Relaxed structures: Pd5Al3

In Pd5Al3, every Pd atom was replaced by Rh or Au. Each began in the structure of Pd5Al3, and the atoms and the lattice relaxed within its symmetry.

Pd5Al3 (Cmmm), relaxed in r2SCAN (VASP):
{"group": "Cmmm", "cell": {"a": 7.212, "b": 8.052, "c": 3.95}, "sites": [["Al", "2b", 0, 0.5, 0], ["Al", "4j", 0, 0.2158, 0.5], ["Pd", "2a", 0, 0, 0], ["Pd", "4e", 0.25, 0.25, 0], ["Pd", "4h", 0.2105, 0.5, 0.5]]}

Rh5Al3 (Cmmm), held on the lattice of Pd5Al3, relaxed in r2SCAN (VASP):
{"group": "Cmmm", "cell": {"a": 7.212, "b": 8.052, "c": 3.95}, "sites": [["Al", "2b", 0, 0.5, 0], ["Al", "4j", 0, 0.223, 0.5], ["Rh", "2a", 0, 0, 0], ["Rh", "4e", 0.25, 0.25, 0], ["Rh", "4h", 0.2171, 0.5, 0.5]]}

Rh5Al3 (Cmmm), held on the lattice of Pd5Al3, relaxed in PBEsol (VASP):
{"group": "Cmmm", "cell": {"a": 7.173, "b": 8.007, "c": 3.939}, "sites": [["Al", "2b", 0, 0.5, 0], ["Al", "4j", 0, 0.2223, 0.5], ["Rh", "2a", 0, 0, 0], ["Rh", "4e", 0.25, 0.25, 0], ["Rh", "4h", 0.2189, 0.5, 0.5]]}
